Relaxed structures: MgZnO2

Hydrostatic pressure was applied to MgZnO2. The atoms and the lattice relaxed at each pressure.

MgZnO2 (Cm), at 2 GPa, relaxed in r2SCAN (VASP):
{"group": "Cm", "cell": {"a": 11.646, "b": 3.252, "c": 5.592, "beta": 118.32}, "sites": [["Mg", "2a", 0.0025, 0, 0.336], ["Mg", "2a", 0.2516, 0, 0.9231], ["O", "2a", 0.0567, 0.5, 0.2253], ["O", "2a", 0.0604, 0, 0.7261], ["O", "2a", 0.3061, 0, 0.6411], ["O", "2a", 0.3112, 0.5, 0.1411], ["Zn", "2a", 0.2507, 0.5, 0.414], ["Zn", "2a", 0.5, 0, 0.8328]]}

MgZnO2 (Cm), at 2 GPa, relaxed in PBEsol (VASP):
{"group": "Cm", "cell": {"a": 11.642, "b": 3.257, "c": 5.587, "beta": 118.11}, "sites": [["Mg", "2a", 0.003, 0, 0.3365], ["Mg", "2a", 0.2515, 0, 0.9242], ["O", "2a", 0.0572, 0.5, 0.2245], ["O", "2a", 0.0601, 0, 0.7271], ["O", "2a", 0.3059, 0, 0.6399], ["O", "2a", 0.3117, 0.5, 0.1419], ["Zn", "2a", 0.2507, 0.5, 0.4136], ["Zn", "2a", 0.4994, 0, 0.8318]]}

MgZnO2 (Cm), at 4 GPa, relaxed in r2SCAN (VASP):
{"group": "Cm", "cell": {"a": 11.585, "b": 3.24, "c": 5.569, "beta": 118.35}, "sites": [["Mg", "2a", 0.2481, 0.5, 0.0762], ["Mg", "2a", 0.4971, 0.5, 0.6636], ["O", "2a", 0.1887, 0, 0.8588], ["O", "2a", 0.1942, 0.5, 0.3592], ["O", "2a", 0.4396, 0.5, 0.2738], ["O", "2a", 0.4436, 0, 0.7752], ["Zn", "2a", 0.0001, 0.5, 0.1678], ["Zn", "2a", 0.2493, 0, 0.5861]]}

MgZnO2 (Cm), at 4 GPa, relaxed in PBEsol (VASP):
{"group": "Cm", "cell": {"a": 11.573, "b": 3.246, "c": 5.563, "beta": 118.14}, "sites": [["Mg", "2a", 0.2482, 0.5, 0.0752], ["Mg", "2a", 0.4966, 0.5, 0.6631], ["O", "2a", 0.1882, 0, 0.8582], ["O", "2a", 0.1946, 0.5, 0.3606], ["O", "2a", 0.4399, 0.5, 0.2728], ["O", "2a", 0.4431, 0, 0.7759], ["Zn", "2a", 0.0006, 0.5, 0.1684], ["Zn", "2a", 0.2493, 0, 0.5865]]}

MgZnO2 (Cm), at 6 GPa, relaxed in r2SCAN (VASP):
{"group": "Cm", "cell": {"a": 11.524, "b": 3.23, "c": 5.549, "beta": 118.4}, "sites": [["Mg", "2a", 0.2477, 0.5, 0.0757], ["Mg", "2a", 0.4967, 0.5, 0.6631], ["O", "2a", 0.1886, 0, 0.8588], ["O", "2a", 0.1947, 0.5, 0.3596], ["O", "2a", 0.4396, 0.5, 0.2737], ["O", "2a", 0.4439, 0, 0.7756], ["Zn", "2a", 0.0001, 0.5, 0.168], ["Zn", "2a", 0.2492, 0, 0.5862]]}
